Relaxed structures: BaIrF6

In BaIrF6, every Ir atom was replaced by Ru, Sn or Pt. Each began in the structure of BaIrF6, and the atoms and the lattice relaxed within its symmetry.

BaIrF6 (R-3m), spin-polarized, relaxed in AM05 (VASP):
{"group": "R-3m", "cell": {"a": 7.532, "c": 7.265}, "sites": [["Ba", "3a", 0, 0, 0], ["F", "18h", 0.0987, 0.5494, 0.3325], ["Ir", "3b", 0, 0, 0.5]]}

BaIrF6 (R-3m), spin-polarized, relaxed in optPBE-vdW (VASP):
{"group": "R-3m", "cell": {"a": 7.561, "c": 7.36}, "sites": [["Ba", "3a", 0, 0, 0], ["F", "18h", 0.0963, 0.5482, 0.3328], ["Ir", "3b", 0, 0, 0.5]]}

BaIrF6 (R-3m), spin-polarized, relaxed in LDA (SIESTA):
{"group": "R-3m", "cell": {"a": 7.219, "c": 7.064}, "sites": [["Ba", "3a", 0, 0, 0], ["F", "18h", 0.0934, 0.5467, 0.3375], ["Ir", "3b", 0, 0, 0.5]]}

BaRuF6 (R-3m), spin-polarized, relaxed in optPBE-vdW (VASP):
{"group": "R-3m", "cell": {"a": 7.561, "c": 7.285}, "sites": [["Ba", "3a", 0, 0, 0], ["F", "18h", 0.0958, 0.5479, 0.328], ["Ru", "3b", 0, 0, 0.5]]}

BaSnF6 (R-3m), relaxed in r2SCAN (our DFT code):
{"group": "R-3m", "cell": {"a": 7.518, "c": 7.418}, "sites": [["Ba", "3a", 0, 0, 0], ["F", "18h", 0.0953, 0.5476, 0.331], ["Sn", "3b", 0, 0, 0.5]]}

BaSnF6 (R-3m), relaxed in optPBE-vdW (VASP):
{"group": "R-3m", "cell": {"a": 7.601, "c": 7.519}, "sites": [["Ba", "3a", 0, 0, 0], ["F", "18h", 0.0942, 0.5471, 0.3322], ["Sn", "3b", 0, 0, 0.5]]}

BaPtF6 (R-3m), relaxed in PBEsol (our DFT code):
{"group": "R-3m", "cell": {"a": 7.474, "c": 7.212}, "sites": [["Ba", "3a", 0, 0, 0], ["F", "18h", 0.0997, 0.5498, 0.3357], ["Pt", "3b", 0, 0, 0.5]]}

BaPtF6 (R-3m), relaxed in AM05 (VASP):
{"group": "R-3m", "cell": {"a": 7.541, "c": 7.255}, "sites": [["Ba", "3a", 0, 0, 0], ["F", "18h", 0.1011, 0.5505, 0.3349], ["Pt", "3b", 0, 0, 0.5]]}

BaPtF6 (R-3m), relaxed in optPBE-vdW (VASP):
{"group": "R-3m", "cell": {"a": 7.562, "c": 7.358}, "sites": [["Ba", "3a", 0, 0, 0], ["F", "18h", 0.0982, 0.5491, 0.3351], ["Pt", "3b", 0, 0, 0.5]]}

BaPtF6 (R-3m), relaxed in LDA (SIESTA):
{"group": "R-3m", "cell": {"a": 7.223, "c": 7.081}, "sites": [["Ba", "3a", 0, 0, 0], ["F", "18h", 0.0953, 0.5476, 0.3398], ["Pt", "3b", 0, 0, 0.5]]}

BaSnF6 (R-3m), held on the lattice of BaIrF6, relaxed in r2SCAN (our DFT code):
{"group": "R-3m", "cell": {"a": 7.494, "c": 7.251}, "sites": [["Ba", "3a", 0, 0, 0], ["F", "18h", 0.0945, 0.5472, 0.3336], ["Sn", "3b", 0, 0, 0.5]]}

BaSnF6 (R-3m), held on the lattice of BaIrF6, relaxed in PBEsol (our DFT code):
{"group": "R-3m", "cell": {"a": 7.471, "c": 7.209}, "sites": [["Ba", "3a", 0, 0, 0], ["F", "18h", 0.0935, 0.5468, 0.3359], ["Sn", "3b", 0, 0, 0.5]]}

BaSnF6 (R-3m), held on the lattice of BaIrF6, relaxed in optPBE-vdW (VASP):
{"group": "R-3m", "cell": {"a": 7.56, "c": 7.359}, "sites": [["Ba", "3a", 0, 0, 0], ["F", "18h", 0.0931, 0.5466, 0.3347], ["Sn", "3b", 0, 0, 0.5]]}
